Relaxed structures: MgAg2In

In MgAg2In, every Ag atom was replaced by Ni or Pd. Each began in the structure of MgAg2In, and the atoms and the lattice relaxed within its symmetry.

MgPd2In (Fm-3m), relaxed in PBE (VASP):
{"group": "Fm-3m", "cell": {"a": 6.492}, "sites": [["In", "4a", 0, 0, 0], ["Mg", "4b", 0, 0, 0.5], ["Pd", "8c", 0.25, 0.25, 0.25]]}

MgNi2In (Fm-3m), held on the lattice of MgAg2In, relaxed in PBE (VASP):
{"group": "Fm-3m", "cell": {"a": 6.766}, "sites": [["In", "4a", 0, 0, 0], ["Mg", "4b", 0, 0, 0.5], ["Ni", "8c", 0.25, 0.25, 0.25]]}
